Crystal record: Mn2CrGeS6 (R3)

The starting structure is a calculated one from the Alexandria database (agm004947371).

Method
We optimised the atoms and lattice with plane-wave PBEsol in our DFT code, keeping the symmetry. We then ran the hybrid HSE06 (our DFT code) on the result. For comparison we relaxed it with the machine-learned potential MACE-MPA-0.

Computing times, on virtual CPUs of a shared AMD EPYC server
Method | k-points | One run
PBEsol (our DFT code) | 6×6×6 | 90 s on 1 CPU
r2SCAN (VASP) | 6×6×6 | not given
HISS (our DFT code) | 4×4×4 | 3.2 min on 2 CPUs
HSE06 (our DFT code) | 6×6×6 | 3.1 min on 8 CPUs
MACE-MPA-0 | n/a | under 1 s on 1 CPU
PBEsol+DMFT (w2dynamics) | 8×8×8 | not given
One run is the wall time to compute the 10-atom cell from scratch, at fixed geometry with those k-points, plus any analysis of its bands, orbitals and charges, which differs between methods. DMFT's k-points and times are for primitive cells, which can have fewer atoms, and one run covers its bands and all the iterations of its loop.

The formation energy's elemental references include antiferromagnetic fcc Mn and the S8 molecule. HSE06 tends to make a metal's bands too wide and its moments too large, so a GGA is often nearer to measurement. The density of states is a broadened average over interpolated bands, and can be 20% or more from the value at the Fermi level itself. Bulk Mn2CrGeS6 was computed with parallel spins. At its relaxed geometry under PBEsol, the lower of two antiparallel starts ends about 20 meV per magnetic atom higher, and no other order was tried.

Properties
Property | Method and value
Formation energy (eV/atom) | PBEsol gives −0.548, MACE-MPA-0 gives −0.488
Spin moment per atom (μB) | PBEsol gives 0.60, HSE06 gives 1.02
Volume per atom (Å³) | PBEsol gives 15.63, MACE-MPA-0 gives 17.98
Bulk modulus (GPa) | PBEsol gives 109, MACE-MPA-0 gives 61
Density of states at E_F (states/eV per atom) | PBEsol gives 0.49, HSE06 gives 0.15

It has no band gap in PBEsol, and the states at the Fermi level are mainly Mn d. It has none in HSE06 either. Dynamical mean-field theory (PBEsol+DMFT in w2dynamics; U = 4.5 eV and J = 0.7 eV on Cr d; U = 6 eV and J = 0.76 eV on Mn d; a static U of 3 eV on S p) describes the paramagnet at 600 K. Such results depend on U and J, and some true Mott insulators stay metals. The paramagnet is a metal whose carriers scatter off the localised d electrons of Cr, so no mass enhancement is given. It has unscreened d moments of up to 2.9 μB.

Stability
At 0 K, PBEsol finds no imaginary vibration at the zone centre.

Structure
The crystal is trigonal, R3 (No. 146, hexagonal axes), with a = 5.876 Å, c = 15.679 Å. Its sites are S 9b (0.3069, 0.3207, 0.0917), 9b (0.0190, 0.3794, 0.2596); Cr 3a (0, 0, 0.6904); Mn 3a (0, 0, 0.9974), 3a (0, 0, 0.4964); Ge 3a (0, 0, 0.1963).